Relaxed structures from a DFT study of Si on As's site in As2Te3 (C2/m)

They can include metastable forms and reference structures, such as a clean host or a free molecule. Learned potentials proposed many of the starting structures, and made any amorphous part.

A periodic cell (As19SiTe30, charge -1), relaxed in r2SCAN+rVV10 with forces of up to 0.12 eV/Å left:
50
Lattice="-0.8559 0 9.9521 7.3066 -10.0542 0.0239 7.3066 10.0542 0.0239" pbc="T T T"
Te 5.402 -6.003 0.355
Te 5.386 -2.005 0.382
Te 12.722 0.004 0.379
Te 5.386 2.007 0.375
Te 5.406 6.011 0.356
As 10.183 -4.045 1.414
As 10.182 0.006 1.416
As 2.84 1.983 1.441
As 10.178 4.05 1.408
As 2.844 -1.978 1.451
Te 7.477 -4.03 2.745
Te 7.49 0 2.732
Te 7.469 4.035 2.734
Te 7.503 -8.082 2.786
Te 7.497 8.09 2.783
Te 3.627 -4.011 3.383
Te 10.979 -2.01 3.388
Te 3.554 0 3.428
Te 10.976 2.018 3.39
Te 3.635 4.014 3.382
As 8.458 -6.054 4.231
As 8.502 -2.02 4.214
As 8.495 2.024 4.21
As 8.447 6.057 4.223
Si 1.104 0.001 4.369
As 5.256 -1.985 5.742
As 5.265 1.996 5.745
As 5.295 -6.019 5.77
As 12.698 0.003 5.783
As 5.283 6.025 5.767
Te 10.111 -4.023 6.598
Te 2.78 -2 6.582
Te 10.19 0.005 6.591
Te 2.787 2.005 6.579
Te 10.121 4.029 6.597
Te 6.288 -3.998 7.218
Te 6.288 0.003 7.222
Te 6.288 4.005 7.222
Te 6.317 -8.021 7.269
Te 6.314 8.023 7.262
As 3.574 -3.991 8.56
As 10.906 -2.015 8.588
As 3.583 0 8.607
As 10.906 2.021 8.587
As 3.574 3.999 8.562
Te 8.36 -6.039 9.617
Te 8.374 -2.015 9.616
Te 1.048 0.002 9.613
Te 8.375 2.018 9.613
Te 8.36 6.045 9.617

A periodic cell (As19SiTe30, charge +1), relaxed in r2SCAN+rVV10:
50
Lattice="-0.8559 0 9.9521 7.3066 -10.0542 0.0239 7.3066 10.0542 0.0239" pbc="T T T"
Te 5.371 -2.038 0.35
Te 5.408 2.072 0.253
Te 5.406 6.081 0.333
Te 5.431 -6.088 0.414
Te 12.7 -0.04 0.361
As 2.926 2.152 1.294
As 10.117 -3.917 1.411
As 2.87 -2.086 1.442
As 10.156 0.033 1.443
As 10.177 4.016 1.494
Te 7.544 0.043 2.744
Te 7.557 -3.987 2.787
Te 7.569 -8.047 2.919
Te 7.593 4.133 2.893
Te 10.985 -1.983 3.339
Te 4.101 0.015 3.334
Te 3.771 4.079 3.302
Te 3.821 -4.033 3.377
Te 10.994 1.991 3.42
Te 7.678 8.357 3.409
Si 1.75 0.366 4.153
As 8.639 -5.97 4.298
As 8.533 -1.969 4.265
As 8.524 2.038 4.277
As 8.764 6.047 4.504
As 4.965 1.854 5.48
As 5.131 -2.053 5.682
As 5.145 6.032 5.689
As 5.256 -6.056 5.769
As 12.499 0.006 5.775
Te 2.321 1.738 6.314
Te 9.974 -3.998 6.581
Te 10.035 0.024 6.644
Te 10.065 3.979 6.63
Te 2.699 -2.08 6.678
Te 6.15 0.034 7.034
Te 6.103 3.966 7.057
Te 6.222 -4.039 7.243
Te 6.171 8.03 7.228
Te 6.236 -8.08 7.265
As 10.824 -1.927 8.543
As 3.586 -4.103 8.565
As 3.562 -0.125 8.633
As 3.644 4.17 8.609
As 10.883 1.997 8.675
Te 8.361 -6.005 9.635
Te 8.296 -1.952 9.625
Te 8.317 2.071 9.65
Te 1.071 -0.049 9.666
Te 8.379 6.02 9.732

A periodic cell (As19SiTe30, net moment 1 μB), relaxed in r2SCAN+rVV10 with forces of up to 0.10 eV/Å left:
50
Lattice="-0.8559 0 9.9521 7.3066 -10.0542 0.0239 7.3066 10.0542 0.0239" pbc="T T T"
Te 5.368 -2.021 0.324
Te 5.367 2.027 0.322
Te 5.379 6.034 0.349
Te 5.382 -6.028 0.352
Te 12.701 0.002 0.384
As 10.142 -4.029 1.422
As 2.855 -2.022 1.42
As 10.165 0.004 1.425
As 2.856 2.025 1.418
As 10.145 4.035 1.426
Te 7.507 0.006 2.74
Te 7.485 -4.041 2.76
Te 7.487 4.048 2.765
Te 7.542 -8.147 2.989
Te 7.542 8.153 2.994
Te 3.829 0.002 3.294
Te 3.679 -4.029 3.356
Te 10.97 -2.009 3.374
Te 10.975 2.015 3.376
Te 3.677 4.034 3.353
As 8.5 -2.018 4.22
As 8.504 2.024 4.222
As 8.53 -6.022 4.285
Si 1.51 0.005 4.333
As 8.533 6.026 4.29
As 5.211 -2.002 5.714
As 5.209 2.008 5.713
As 5.283 -6.034 5.762
As 12.595 0.003 5.792
As 5.28 6.04 5.762
Te 2.712 -2.003 6.544
Te 2.709 2.007 6.542
Te 10.098 -3.996 6.581
Te 10.115 0.003 6.6
Te 10.1 4.002 6.582
Te 6.256 -3.994 7.218
Te 6.236 0.003 7.184
Te 6.255 3.999 7.217
Te 6.282 -8.045 7.267
Te 6.281 8.049 7.267
As 3.571 -4.043 8.559
As 10.862 -1.992 8.591
As 3.534 0 8.574
As 10.863 1.996 8.594
As 3.569 4.048 8.557
Te 8.362 -6.027 9.625
Te 8.336 -1.999 9.61
Te 1.036 0.001 9.616
Te 8.336 2.009 9.612
Te 8.363 6.029 9.625

A periodic cell (As19SiTe30, charge -1), relaxed in r2SCAN+rVV10:
50
Lattice="-0.8559 0 9.9521 7.3066 -10.0542 0.0239 7.3066 10.0542 0.0239" pbc="T T T"
Te 5.419 -1.939 0.314
Te 5.417 1.936 0.315
Te 5.384 -6.009 0.37
Te 12.701 0 0.406
Te 5.385 6.011 0.367
As 10.171 -4.064 1.435
As 2.908 -1.969 1.36
As 10.169 0.003 1.432
As 2.903 1.97 1.359
As 10.166 4.059 1.436
Te 7.475 -8.045 2.728
Te 7.475 8.044 2.728
Te 7.478 -4.047 2.781
Te 7.464 -0.004 2.76
Te 7.475 4.046 2.779
Te 3.695 -4.019 3.368
Te 10.953 -2.019 3.401
Te 3.66 0 3.386
Te 10.949 2.019 3.403
Te 3.7 4.017 3.37
As 8.535 -6.083 4.234
As 8.482 -2.019 4.241
As 1.17 -0.001 4.176
As 8.476 2.013 4.238
As 8.531 6.081 4.236
As 5.264 -6.037 5.766
As 5.282 -2.035 5.821
As 12.538 -0.002 5.788
As 5.285 2.036 5.819
As 5.257 6.037 5.761
Te 10.095 -4.033 6.62
Te 2.792 -1.968 6.616
Te 10.064 0.001 6.627
Te 2.799 1.968 6.617
Te 10.098 4.028 6.618
Te 6.261 -8.049 7.23
Te 6.261 8.045 7.228
Te 6.275 -4.054 7.26
Te 6.273 -0.002 7.289
Te 6.276 4.054 7.255
Si 3.636 -0.001 8.483
As 3.587 -3.999 8.565
As 10.866 -2.017 8.616
As 10.865 2.019 8.616
As 3.59 3.994 8.567
Te 8.367 -6.054 9.627
Te 8.342 -2.027 9.647
Te 1.138 0.001 9.56
Te 8.338 2.025 9.642
Te 8.368 6.052 9.633

A periodic cell (As19SiTe30, atomic moments summing to 0.6 μB), relaxed in r2SCAN+rVV10:
50
Lattice="-0.8559 0 9.9521 7.3066 -10.0542 0.0239 7.3066 10.0542 0.0239" pbc="T T T"
Te 5.401 -1.934 0.295
Te 5.399 1.928 0.291
Te 5.391 -6.016 0.37
Te 12.681 0 0.408
Te 5.4 6.019 0.369
As 10.185 -4.038 1.434
As 2.891 -1.98 1.379
As 2.888 1.979 1.373
As 10.175 4.031 1.437
As 10.161 0.002 1.451
Te 7.476 -8.04 2.714
Te 7.462 4.034 2.75
Te 7.474 8.037 2.715
Te 7.47 -4.032 2.753
Te 7.464 -0.008 2.77
Te 3.687 -4.006 3.364
Te 10.959 -2.027 3.423
Te 3.654 -0.002 3.391
Te 10.952 2.022 3.424
Te 3.691 4.001 3.367
As 8.518 -6.069 4.222
As 8.48 -2.03 4.247
As 1.163 -0.002 4.169
As 8.47 2.023 4.24
As 8.514 6.066 4.224
As 5.268 -6.051 5.76
As 5.273 -2.051 5.775
As 12.546 0.001 5.789
As 5.278 2.05 5.774
As 5.262 6.048 5.758
Te 10.097 -4.037 6.624
Te 2.806 -1.936 6.649
Te 10.085 0 6.65
Te 10.101 4.034 6.624
Te 2.812 1.934 6.652
Te 6.281 4.044 7.249
Te 6.257 8.047 7.248
Te 6.257 -8.049 7.255
Te 6.278 -4.048 7.253
Te 6.177 -0.003 7.278
Si 3.597 -0.003 8.519
As 3.588 -4.028 8.568
As 10.876 -2.005 8.611
As 10.871 2.004 8.612
As 3.595 4.025 8.568
Te 8.375 -6.035 9.629
Te 1.124 -0.001 9.557
Te 8.371 6.03 9.634
Te 8.357 -2.021 9.653
Te 8.35 2.017 9.65

A periodic cell (As19SiTe30, charge +1), relaxed in r2SCAN+rVV10:
50
Lattice="-0.8559 0 9.9521 7.3066 -10.0542 0.0239 7.3066 10.0542 0.0239" pbc="T T T"
Te 5.386 -6.041 0.37
Te 5.388 6.077 0.37
Te 5.652 -2.15 0.455
Te 12.731 0.023 0.527
Te 5.651 2.179 0.452
As 10.039 -3.855 1.4
As 3.043 -2.063 1.418
As 3.042 2.086 1.415
As 10.041 3.901 1.401
As 10.146 0.024 1.493
Te 7.388 0.017 2.583
Te 7.485 -4.055 2.75
Te 7.678 -8.018 2.818
Te 7.475 4.094 2.75
Te 7.676 8.046 2.814
Te 3.825 0.014 3.348
Te 3.858 -4.041 3.392
Te 3.86 4.075 3.396
Te 10.819 -1.959 3.464
Te 10.818 2.003 3.461
As 8.273 -1.965 4.17
As 8.271 2.005 4.167
As 1.366 0.012 4.268
As 8.747 -6.235 4.513
As 8.746 6.262 4.505
As 4.892 -2.197 5.449
As 4.883 2.253 5.423
As 5.336 -6.119 5.73
As 5.326 6.153 5.725
As 12.808 0.02 5.868
Te 2.459 -2.096 6.473
Te 2.457 2.122 6.471
Te 10.132 -3.897 6.647
Te 10.296 0.019 6.614
Te 10.141 3.931 6.644
Te 6.193 -3.992 7.022
Te 6.191 4.026 7.012
Te 5.599 0.018 7.151
Te 6.397 -8.021 7.371
Te 6.395 8.054 7.362
As 3.529 -4.262 8.5
As 3.529 4.299 8.503
As 10.981 -1.9 8.675
As 10.979 1.937 8.674
Si 4.181 0.013 9.217
Te 1.667 0.017 9.377
Te 8.404 -1.932 9.57
Te 8.403 1.969 9.572
Te 8.384 -5.965 9.677
Te 8.384 5.996 9.67

A periodic cell (As39SiTe60, charge -1), relaxed in r2SCAN+rVV10:
100
Lattice="-14.6132 0 -0.0479 -6.4507 10.0542 -9.9761 -6.4507 -10.0542 -9.9761" pbc="T T T"
Te -14.792 0 -19.633
As -17.339 0.002 -18.548
Te -12.625 -2.012 -17.06
Te -19.935 0.004 -17.099
Te -12.626 2.017 -17.062
Te -16.415 -2.011 -16.603
Te -23.713 0 -16.622
Te -16.417 2.013 -16.601
As -18.86 -2.01 -15.579
As -11.545 0.003 -15.553
As -18.862 2.02 -15.579
As -11.517 -4.002 -15.519
As -11.521 4.011 -15.528
As -15.116 -4.038 -14.402
As -22.38 -2.004 -14.358
As -15.116 -0.004 -14.394
As -22.382 2 -14.358
As -15.117 4.028 -14.4
Te -17.551 -4.032 -13.359
Te -17.56 -0.001 -13.356
Te -17.553 4.031 -13.357
Te -10.229 -6.037 -13.346
Te -10.227 -1.978 -13.313
Te -10.228 1.976 -13.312
Te -10.23 6.033 -13.344
Te -14.011 -6.036 -12.875
Te -21.316 -4.037 -12.88
Te -14.021 -2.019 -12.892
Te -14.024 2.012 -12.889
Te -21.317 4.028 -12.877
Te -14.014 6.028 -12.873
Te -21.336 -0.001 -12.82
Si -9.279 0 -11.452
As -9.311 -8.044 -11.381
As -16.625 -6.043 -11.413
As -9.305 -3.987 -11.401
As -16.63 -2.021 -11.418
As -16.634 2.014 -11.418
As -9.309 3.983 -11.401
As -16.626 6.036 -11.413
As -9.313 8.036 -11.38
Te -11.82 -0.002 -10.365
Te -11.845 -8.04 -10.306
Te -19.157 -6.049 -10.332
Te -11.844 -4.016 -10.327
Te -19.16 -2.025 -10.339
Te -19.162 2.021 -10.335
Te -11.848 4.015 -10.322
Te -19.158 6.042 -10.33
Te -11.848 8.038 -10.303
Te -15.649 -8.044 -9.677
Te -8.343 -6.018 -9.66
Te -15.654 -4.028 -9.682
Te -8.337 -1.961 -9.708
Te -15.661 0.002 -9.687
Te -8.337 1.962 -9.708
Te -15.656 4.031 -9.681
Te -8.346 6.021 -9.658
Te -15.651 8.048 -9.676
As -18.187 -8.045 -8.59
As -10.872 -6.002 -8.579
As -18.188 -4.033 -8.59
As -10.86 -1.963 -8.642
As -18.196 0.005 -8.616
As -10.863 1.967 -8.643
As -18.187 4.044 -8.584
As -10.875 6.008 -8.575
As -18.188 8.052 -8.589
Te -13.497 -2.006 -7.151
Te -13.489 -6.02 -7.121
Te -6.177 -4.034 -7.084
Te -6.192 0.004 -7.101
Te -13.494 2.01 -7.149
Te -6.174 4.039 -7.078
Te -13.489 6.027 -7.119
Te -17.258 -6.036 -6.658
Te -17.27 -2.009 -6.666
Te -9.961 0 -6.659
Te -17.268 2.007 -6.665
Te -17.256 6.04 -6.657
Te -9.953 -4.012 -6.638
Te -9.952 4.013 -6.64
As -12.417 0.002 -5.652
As -12.401 -4 -5.629
As -5.103 -2.011 -5.592
As -5.098 2.018 -5.587
As -12.398 4.008 -5.627
As -15.952 -4.019 -4.435
As -8.639 -2.013 -4.402
As -15.946 -0.006 -4.427
As -8.638 2.005 -4.405
As -15.949 4.009 -4.434
Te -11.085 -2.006 -3.387
Te -3.775 0 -3.359
Te -11.083 2.003 -3.388
Te -14.863 -2.018 -2.918
Te -7.554 -0.001 -2.886
Te -14.86 2.006 -2.919
As -10.171 -0.004 -1.434
Te -12.707 -0.002 -0.355

A periodic cell (As39SiTe60, charge +1), relaxed in r2SCAN+rVV10:
100
Lattice="-14.6132 0 -0.0479 -6.4507 10.0542 -9.9761 -6.4507 -10.0542 -9.9761" pbc="T T T"
Te -14.824 0.004 -19.579
As -17.37 0.004 -18.528
Te -19.99 0.001 -17.094
Te -12.65 -2.039 -17.04
Te -12.651 2.048 -17.044
Te -23.762 -0.001 -16.671
Te -16.456 -2.017 -16.63
Te -16.46 2.019 -16.627
As -18.904 -2.029 -15.603
As -11.586 0.005 -15.567
As -18.909 2.032 -15.608
As -11.495 -3.917 -15.428
As -11.503 3.927 -15.43
As -22.601 -2.157 -14.596
As -22.616 2.189 -14.641
As -15.09 -4.038 -14.385
As -15.146 -0.002 -14.416
As -15.087 4.027 -14.375
Te -10.393 -2.076 -13.489
Te -10.385 2.079 -13.489
Te -17.542 -4.03 -13.389
Te -17.577 -0.002 -13.358
Te -17.543 4.027 -13.384
Te -10.249 -6.084 -13.33
Te -10.249 6.088 -13.325
Te -21.383 -4.048 -13.007
Te -21.384 4.05 -13.018
Te -14.034 -6.048 -12.887
Te -14.037 -1.999 -12.89
Te -14.033 1.993 -12.887
Te -14.032 6.04 -12.883
Te -21.824 -0.007 -12.783
As -9.403 -4.149 -11.492
As -9.4 4.143 -11.501
As -9.335 -8.104 -11.387
As -16.642 -6.018 -11.413
As -16.619 -2.022 -11.448
As -16.616 2.021 -11.443
As -16.644 6.008 -11.413
As -9.332 8.099 -11.381
Si -8.906 -0.009 -10.817
Te -11.462 -0.001 -10.554
Te -19.197 -6.023 -10.365
Te -19.173 -2.008 -10.4
Te -19.171 2.002 -10.398
Te -19.2 6.019 -10.365
Te -11.88 -8.067 -10.335
Te -11.889 -4.048 -10.339
Te -11.887 4.043 -10.34
Te -11.876 8.063 -10.332
Te -15.688 -8.046 -9.707
Te -8.388 -6.025 -9.695
Te -15.682 -4.018 -9.708
Te -15.636 0.002 -9.715
Te -15.684 4.017 -9.707
Te -8.385 6.026 -9.693
Te -15.687 8.044 -9.705
Te -8.266 -2.119 -9.558
Te -8.263 2.109 -9.574
As -18.301 -3.943 -8.675
As -18.305 3.956 -8.657
As -18.234 -8.048 -8.626
As -10.93 -6.064 -8.619
As -10.862 -2.07 -8.575
As -18.178 0.005 -8.622
As -10.865 2.071 -8.585
As -10.926 6.066 -8.615
As -18.231 8.039 -8.622
Te -13.536 -6.038 -7.173
Te -13.492 -1.994 -7.18
Te -6.243 -0.002 -7.229
Te -13.488 1.997 -7.18
Te -6.21 4.017 -7.155
Te -13.531 6.038 -7.172
Te -6.206 -4.023 -7.15
Te -10.004 -4.026 -6.668
Te -17.346 -1.996 -6.7
Te -17.35 1.996 -6.698
Te -9.993 4.024 -6.672
Te -17.247 -6.015 -6.606
Te -9.976 -0.002 -6.637
Te -17.252 6.02 -6.621
As -12.46 -4.006 -5.655
As -5.221 -2.005 -5.708
As -5.228 2.004 -5.709
As -12.448 4.01 -5.657
As -12.41 0.002 -5.608
As -15.952 -3.947 -4.443
As -8.697 -2.016 -4.443
As -15.934 0 -4.406
As -8.697 2.005 -4.443
As -15.95 3.956 -4.445
Te -11.139 -2.017 -3.416
Te -3.771 -0.001 -3.35
Te -11.139 2.011 -3.417
Te -14.863 -1.984 -2.884
Te -7.618 -0.006 -2.929
Te -14.867 1.987 -2.887
As -10.193 -0.006 -1.472
Te -12.736 0 -0.345

A periodic cell (As39SiTe60, atomic moments summing to 0.6 μB), relaxed in r2SCAN+rVV10:
100
Lattice="-14.6132 0 -0.0479 -6.4507 10.0542 -9.9761 -6.4507 -10.0542 -9.9761" pbc="T T T"
Te -14.812 -0.001 -19.638
As -17.347 0.001 -18.558
Te -12.657 -2.01 -17.104
Te -19.961 0.004 -17.098
Te -12.66 2.013 -17.104
Te -16.431 -2.013 -16.614
Te -23.745 0 -16.641
Te -16.43 2.013 -16.612
As -11.569 -4.012 -15.574
As -18.876 -2.015 -15.594
As -11.585 0.002 -15.597
As -18.876 2.022 -15.593
As -11.576 4.018 -15.577
As -15.107 -4.029 -14.389
As -22.381 -2.012 -14.38
As -15.128 -0.003 -14.386
As -22.382 2.008 -14.381
As -15.11 4.023 -14.394
Te -17.55 -4.027 -13.365
Te -17.57 -0.002 -13.352
Te -17.55 4.026 -13.363
Te -10.224 -6.009 -13.338
Te -10.196 -1.944 -13.281
Te -10.196 1.94 -13.282
Te -10.225 6.006 -13.337
Te -14.011 -6.032 -12.873
Te -21.308 -4.025 -12.887
Te -14.031 -2.01 -12.88
Te -14.031 2.006 -12.882
Te -21.309 4.021 -12.888
Te -14.012 6.026 -12.877
Te -21.392 0.001 -12.797
As -9.319 -8.036 -11.39
As -16.63 -6.038 -11.423
As -9.308 -4.001 -11.392
As -16.631 -2.015 -11.421
Si -9.312 -0.002 -11.427
As -16.63 2.011 -11.422
As -9.311 3.997 -11.394
As -16.626 6.036 -11.423
As -9.32 8.026 -11.391
Te -11.808 -0.002 -10.368
Te -11.854 -8.037 -10.316
Te -19.16 -6.03 -10.338
Te -11.847 -4.014 -10.325
Te -19.16 -2.013 -10.317
Te -19.159 2.012 -10.317
Te -11.849 4.01 -10.326
Te -19.157 6.024 -10.335
Te -11.853 8.034 -10.316
Te -15.659 -8.042 -9.682
Te -8.343 -6.017 -9.655
Te -15.651 -4.023 -9.689
Te -8.352 -1.93 -9.721
Te -15.649 0.001 -9.695
Te -8.351 1.932 -9.721
Te -15.649 4.028 -9.692
Te -8.344 6.019 -9.656
Te -15.657 8.047 -9.682
As -18.193 -8.049 -8.608
As -10.88 -6.017 -8.584
As -18.178 -4.025 -8.598
As -10.871 -1.981 -8.614
As -18.172 0.003 -8.596
As -10.873 1.987 -8.613
As -18.175 4.029 -8.596
As -10.879 6.02 -8.581
As -18.191 8.052 -8.607
Te -13.492 -2.002 -7.156
Te -13.491 2.006 -7.155
Te -13.499 -6.019 -7.134
Te -6.184 -4.013 -7.099
Te -6.174 0.005 -7.075
Te -6.178 4.02 -7.098
Te -13.498 6.023 -7.137
Te -9.955 -4.01 -6.652
Te -17.257 -2.02 -6.652
Te -9.956 4.013 -6.652
Te -17.288 -6.05 -6.643
Te -9.972 0.001 -6.641
Te -17.251 2.02 -6.649
Te -17.281 6.052 -6.644
As -12.405 -4.004 -5.637
As -5.086 -2.011 -5.576
As -12.421 0.002 -5.634
As -5.079 2.018 -5.572
As -12.403 4.011 -5.636
As -15.945 -4.025 -4.433
As -8.639 -2.011 -4.404
As -15.945 -0.004 -4.43
As -8.638 2.006 -4.403
As -15.943 4.019 -4.433
Te -11.086 -2.008 -3.388
Te -3.776 0 -3.361
Te -11.086 2.008 -3.388
Te -14.864 -2.019 -2.919
Te -7.558 0 -2.884
Te -14.862 2.012 -2.92
As -10.177 -0.002 -1.446
Te -12.714 -0.003 -0.372

A periodic cell (As19SiTe30, charge +1), relaxed in r2SCAN+rVV10:
50
Lattice="-0.8559 0 9.9521 7.3066 -10.0542 0.0239 7.3066 10.0542 0.0239" pbc="T T T"
Te 5.38 -1.906 0.268
Te 5.374 1.905 0.271
Te 5.42 -6.027 0.368
Te 12.688 0.002 0.408
Te 5.424 6.023 0.371
As 10.196 -3.993 1.417
As 2.875 -2.018 1.393
As 2.869 2.012 1.39
As 10.191 3.992 1.413
As 10.174 0 1.474
Te 7.483 -8.037 2.703
Te 7.471 -4.025 2.733
Te 7.467 4.023 2.734
Te 7.488 8.03 2.71
Te 7.47 -0.004 2.756
Te 3.681 -4 3.377
Te 10.957 -2.029 3.445
Te 3.636 -0.004 3.374
Te 10.952 2.025 3.445
Te 3.677 3.992 3.386
As 8.492 -6.065 4.227
As 8.461 -2.027 4.237
As 1.157 -0.002 4.179
As 8.455 2.021 4.235
As 8.498 6.056 4.228
As 5.223 -2.049 5.704
As 5.224 2.05 5.702
As 5.298 -6.061 5.769
As 12.619 0.003 5.809
As 5.298 6.059 5.767
Te 10.126 -4.034 6.626
Te 10.125 4.033 6.621
Te 2.774 -1.93 6.684
Te 10.151 -0.004 6.661
Te 2.775 1.928 6.687
Te 6.29 -4.011 7.223
Te 6.292 4.009 7.22
Te 6.298 -8.046 7.287
Te 6.068 0 7.26
Te 6.298 8.046 7.279
Si 3.559 0.001 8.506
As 3.602 -4.064 8.578
As 10.911 -1.989 8.605
As 10.91 1.985 8.606
As 3.605 4.063 8.586
Te 8.379 -6.004 9.632
Te 8.389 -2.003 9.646
Te 1.117 -0.003 9.576
Te 8.386 1.995 9.643
Te 8.378 5.999 9.628

A periodic cell (As19SiTe30, charge +1), relaxed in r2SCAN+rVV10:
50
Lattice="-0.8559 0 9.9521 7.3066 -10.0542 0.0239 7.3066 10.0542 0.0239" pbc="T T T"
Te 5.367 -1.907 0.187
Te 5.387 -6.029 0.317
Te 5.406 1.918 0.259
Te 12.697 -0.006 0.408
Te 5.431 6.043 0.397
As 10.189 -3.964 1.419
As 2.896 -1.977 1.393
As 2.884 2.053 1.375
As 10.159 3.962 1.375
As 10.172 -0.018 1.454
Te 7.512 -8.026 2.7
Te 7.452 -4.03 2.666
Te 7.431 -0.001 2.684
Te 7.49 4.043 2.768
Te 7.545 8.03 2.789
Te 3.766 -4.01 3.371
Te 10.888 -2.037 3.444
Te 3.684 0.023 3.365
Te 10.928 1.999 3.41
Te 3.669 4.023 3.389
As 8.488 -6.037 4.2
As 8.384 -2.015 4.18
As 1.209 0.017 4.204
As 8.43 2.006 4.199
As 8.615 6.063 4.297
As 5.072 -2.065 5.554
As 5.24 -6.071 5.707
As 5.237 2.057 5.718
As 12.667 -0.009 5.822
As 5.384 6.04 5.803
Te 10.203 -4.038 6.612
Te 2.695 -1.924 6.63
Te 10.196 -0.039 6.626
Te 10.07 3.986 6.6
Te 2.803 1.943 6.683
Te 6.204 -4.001 7.09
Te 6.012 -0.035 7.218
Te 6.288 -8.017 7.269
Te 6.335 3.991 7.255
Te 6.334 8.043 7.336
As 3.531 -4.082 8.489
Si 3.561 0.035 8.513
As 10.936 -1.993 8.593
As 10.93 1.958 8.594
As 3.635 4.099 8.585
Te 8.398 -5.989 9.605
Te 8.393 -2.017 9.609
Te 1.122 0.019 9.584
Te 8.389 1.96 9.623
Te 8.341 6.006 9.641

A periodic cell (As39SiTe60, charge +1), relaxed in r2SCAN+rVV10:
100
Lattice="-14.6132 0 -0.0479 -6.4507 10.0542 -9.9761 -6.4507 -10.0542 -9.9761" pbc="T T T"
Te -14.835 0.003 -19.646
As -17.365 0.004 -18.572
Te -12.674 -2.002 -17.137
Te -19.985 0.007 -17.092
Te -12.686 2.02 -17.148
Te -23.769 0.014 -16.664
Te -16.448 -2.018 -16.628
Te -16.445 2.022 -16.628
As -11.606 -4.01 -15.606
As -18.892 -2.021 -15.605
As -11.618 0.015 -15.637
As -18.889 2.034 -15.609
As -11.629 4.032 -15.627
As -22.429 -2.038 -14.462
As -15.12 -4.023 -14.398
As -15.159 0.001 -14.398
As -22.399 2.038 -14.427
As -15.116 4.026 -14.405
Te -17.566 -4.022 -13.379
Te -17.555 4.029 -13.376
Te -10.243 -5.994 -13.335
Te -10.193 -1.908 -13.262
Te -17.591 0.005 -13.349
Te -10.182 1.926 -13.267
Te -10.228 5.989 -13.334
Te -14.031 -6.028 -12.888
Te -21.324 -4.01 -12.936
Te -14.056 -2.003 -12.89
Te -14.049 2.005 -12.894
Te -21.304 4.023 -12.908
Te -14.022 6.03 -12.893
Te -21.476 0.009 -12.802
Si -9.33 0.007 -11.451
As -9.333 -8.035 -11.406
As -16.637 -6.032 -11.44
As -9.306 -4.016 -11.394
As -16.631 -2.007 -11.436
As -16.616 2.015 -11.435
As -9.309 4.018 -11.392
As -16.626 6.036 -11.436
As -9.333 8.019 -11.399
Te -19.173 -6.013 -10.355
Te -11.814 0.001 -10.402
Te -11.87 -8.035 -10.33
Te -11.857 -4.014 -10.339
Te -19.17 -1.995 -10.314
Te -19.159 2.015 -10.306
Te -11.855 4.012 -10.342
Te -19.161 6.014 -10.344
Te -11.87 8.035 -10.332
Te -8.379 -1.894 -9.755
Te -15.671 -8.035 -9.701
Te -8.355 -6.014 -9.667
Te -15.657 -4.014 -9.708
Te -15.643 0.001 -9.713
Te -8.374 1.905 -9.745
Te -15.645 4.025 -9.708
Te -8.355 6.015 -9.657
Te -15.664 8.05 -9.698
As -18.205 -8.036 -8.637
As -10.902 -6.024 -8.601
As -18.187 -4.004 -8.626
As -10.903 -1.991 -8.617
As -18.16 -0.002 -8.588
As -10.898 2.001 -8.61
As -18.179 4.008 -8.627
As -10.902 6.032 -8.595
As -18.198 8.064 -8.632
Te -13.515 -6.016 -7.157
Te -13.5 -2 -7.168
Te -13.497 2.006 -7.168
Te -13.516 6.024 -7.154
Te -6.2 -3.991 -7.131
Te -6.166 0.012 -7.07
Te -6.182 4.01 -7.107
Te -9.967 -4.001 -6.679
Te -17.261 -2.025 -6.655
Te -9.97 4.009 -6.677
Te -17.319 -6.05 -6.636
Te -9.987 0.003 -6.641
Te -17.242 2.024 -6.644
Te -17.288 6.071 -6.609
As -12.417 -4.005 -5.654
As -5.091 -2.009 -5.583
As -12.43 0.002 -5.631
As -5.066 2.021 -5.563
As -12.417 4.012 -5.649
As -15.966 4.019 -4.453
As -15.943 -4.023 -4.429
As -8.658 -2.01 -4.422
As -15.947 -0.003 -4.43
As -8.658 2.006 -4.42
Te -11.103 -2.013 -3.394
Te -3.783 -0.006 -3.365
Te -11.105 2.013 -3.395
Te -14.871 -2.02 -2.914
Te -7.575 0 -2.906
Te -14.88 2.016 -2.927
As -10.176 0 -1.464
Te -12.719 -0.002 -0.385

A periodic cell (As19SiTe30, charge +1), relaxed in r2SCAN+rVV10:
50
Lattice="-0.8559 0 9.9521 7.3066 -10.0542 0.0239 7.3066 10.0542 0.0239" pbc="T T T"
Te 5.353 1.914 0.13
Te 5.311 6.06 0.323
Te 5.394 -6.033 0.428
Te 5.42 -2.062 0.394
Te 12.678 0.069 0.472
As 9.974 -3.806 1.344
As 2.838 -2.111 1.383
As 2.907 1.947 1.373
As 10.149 3.988 1.428
As 10.136 0.088 1.492
Te 7.387 0.074 2.643
Te 7.383 4.054 2.644
Te 7.469 8.07 2.697
Te 7.465 -3.987 2.771
Te 7.563 -8.025 2.898
Te 3.709 -0.039 3.344
Te 3.583 -3.995 3.386
Te 10.849 -1.931 3.42
Te 3.81 4.071 3.415
Te 10.798 2.071 3.481
As 8.333 -1.953 4.178
As 1.245 -0.026 4.245
As 8.279 2.057 4.192
As 8.386 6.071 4.197
As 8.688 -6.188 4.505
As 4.854 2.309 5.283
As 5.195 6.195 5.715
As 5.424 -6.019 5.813
As 5.244 -2.059 5.762
As 12.744 0.036 5.865
Te 2.48 2.087 6.424
Te 10.017 -3.861 6.637
Te 10.249 0.062 6.607
Te 10.221 4.038 6.586
Te 2.787 -1.96 6.709
Te 6.115 4.051 6.94
Te 5.869 0.05 7.245
Te 6.314 -3.994 7.307
Te 6.376 -8 7.376
Te 6.294 8.06 7.353
As 3.458 4.221 8.483
As 3.605 -4.146 8.579
As 10.933 -1.882 8.636
As 10.911 2.018 8.604
Si 3.713 -0.26 8.696
Te 1.202 0.02 9.523
Te 8.345 -1.865 9.585
Te 8.371 2.045 9.567
Te 8.362 5.971 9.578
Te 8.303 -5.956 9.672
